Relaxed structures: C14H12N2S4

In C14H12N2S4 at 2 GPa, every S atom was replaced by Se or Te. Each began in the structure of C14H12N2S4, and the atoms and the lattice relaxed at 2 GPa within its symmetry.

C14H12N2S4 (P-1), at 2 GPa, relaxed in HSE06+D3 (VASP):
{"group": "P-1", "cell": {"a": 4.23, "b": 8.686, "c": 9.215, "alpha": 76.1, "beta": 89.78, "gamma": 81.9}, "sites": [["C", "2i", 0.1197, 0.4708, 0.451], ["C", "2i", 0.2079, 0.5729, 0.3199], ["C", "2i", 0.212, 0.0815, 0.1343], ["C", "2i", 0.2676, 0.3124, 0.487], ["C", "2i", 0.4329, 0.5147, 0.2315], ["C", "2i", 0.4468, 0.98, 0.0696], ["C", "2i", 0.4896, 0.2599, 0.3938], ["H", "2i", 0.111, 0.6986, 0.2861], ["H", "2i", 0.2149, 0.2264, 0.5867], ["H", "2i", 0.263, 0.6799, 0.8], ["H", "2i", 0.3838, 0.8605, 0.5851], ["H", "2i", 0.4613, 0.1358, 0.8587], ["H", "2i", 0.4842, 0.4119, 0.8697], ["N", "2i", 0.434, 0.6388, 0.7296], ["S", "2i", 0.0744, 0.2696, 0.0396], ["S", "2i", 0.0945, 0.9992, 0.3056]]}

C14H12N2S4 (P-1), at 2 GPa, relaxed in r2SCAN+D4 (our DFT code):
{"group": "P-1", "cell": {"a": 4.097, "b": 8.655, "c": 9.375, "alpha": 103.87, "beta": 90.79, "gamma": 97.43}, "sites": [["C", "2i", 0.1187, 0.5311, 0.4523], ["C", "2i", 0.2027, 0.4328, 0.3193], ["C", "2i", 0.21, 0.9188, 0.1315], ["C", "2i", 0.2713, 0.6897, 0.4922], ["C", "2i", 0.4265, 0.495, 0.2334], ["C", "2i", 0.4415, 0.0215, 0.0675], ["C", "2i", 0.4903, 0.7469, 0.4008], ["H", "2i", 0.1029, 0.3073, 0.2824], ["H", "2i", 0.2248, 0.7722, 0.5937], ["H", "2i", 0.2679, 0.3078, 0.7939], ["H", "2i", 0.3811, 0.1324, 0.5751], ["H", "2i", 0.476, 0.8594, 0.8644], ["H", "2i", 0.4938, 0.5748, 0.869], ["N", "2i", 0.4379, 0.3507, 0.7246], ["S", "2i", 0.0703, 0.7281, 0.0387], ["S", "2i", 0.0917, 0.0011, 0.3015]]}

C14H12N2Se4 (P-1), at 2 GPa, relaxed in HSE06+D3 (VASP):
{"group": "P-1", "cell": {"a": 4.38, "b": 8.901, "c": 9.149, "alpha": 101.58, "beta": 90.69, "gamma": 97.48}, "sites": [["C", "2i", 0.119, 0.5283, 0.4524], ["C", "2i", 0.2139, 0.9204, 0.1303], ["C", "2i", 0.2149, 0.4297, 0.327], ["C", "2i", 0.2586, 0.6813, 0.4851], ["C", "2i", 0.4374, 0.4862, 0.2407], ["C", "2i", 0.4417, 0.0187, 0.0681], ["C", "2i", 0.4784, 0.7326, 0.394], ["H", "2i", 0.1249, 0.308, 0.2962], ["H", "2i", 0.2009, 0.764, 0.5809], ["H", "2i", 0.2729, 0.3249, 0.7937], ["H", "2i", 0.4031, 0.1506, 0.5872], ["H", "2i", 0.4751, 0.5845, 0.8563], ["H", "2i", 0.4761, 0.8695, 0.8621], ["N", "2i", 0.4387, 0.3652, 0.7241], ["Se", "2i", 0.0684, 0.7241, 0.0304], ["Se", "2i", 0.0821, 0.0024, 0.3139]]}

C14H12N2Se4 (P-1), at 2 GPa, relaxed in rVV10 (our DFT code):
{"group": "P-1", "cell": {"a": 4.283, "b": 8.884, "c": 9.278, "alpha": 101.17, "beta": 92.35, "gamma": 96.03}, "sites": [["C", "2i", 0.1173, 0.529, 0.4533], ["C", "2i", 0.21, 0.4324, 0.3258], ["C", "2i", 0.2141, 0.9212, 0.1278], ["C", "2i", 0.2617, 0.682, 0.489], ["C", "2i", 0.4302, 0.4905, 0.2406], ["C", "2i", 0.4387, 0.0192, 0.0672], ["C", "2i", 0.478, 0.7361, 0.3988], ["H", "2i", 0.1184, 0.3109, 0.2932], ["H", "2i", 0.2098, 0.7625, 0.5869], ["H", "2i", 0.2795, 0.3186, 0.791], ["H", "2i", 0.401, 0.1475, 0.5797], ["H", "2i", 0.4826, 0.8675, 0.8648], ["H", "2i", 0.4846, 0.5783, 0.8574], ["N", "2i", 0.4435, 0.3599, 0.722], ["Se", "2i", 0.0651, 0.7221, 0.0271], ["Se", "2i", 0.0767, 0.0024, 0.3116]]}

C14H12N2Se4 (P-1), at 2 GPa, relaxed in r2SCAN+D4 (our DFT code):
{"group": "P-1", "cell": {"a": 4.255, "b": 8.857, "c": 9.285, "alpha": 101.2, "beta": 91.99, "gamma": 96.66}, "sites": [["C", "2i", 0.118, 0.5297, 0.4535], ["C", "2i", 0.2101, 0.4343, 0.3265], ["C", "2i", 0.2127, 0.9209, 0.128], ["C", "2i", 0.2619, 0.6828, 0.4894], ["C", "2i", 0.4315, 0.494, 0.2421], ["C", "2i", 0.4388, 0.0195, 0.0666], ["C", "2i", 0.4794, 0.7378, 0.3997], ["H", "2i", 0.1177, 0.313, 0.2933], ["H", "2i", 0.2094, 0.7626, 0.5866], ["H", "2i", 0.2773, 0.3149, 0.7886], ["H", "2i", 0.3999, 0.1455, 0.579], ["H", "2i", 0.483, 0.8667, 0.8668], ["H", "2i", 0.4838, 0.5736, 0.8558], ["N", "2i", 0.4419, 0.3569, 0.7201], ["Se", "2i", 0.0633, 0.7233, 0.0298], ["Se", "2i", 0.0794, 0.0024, 0.3092]]}
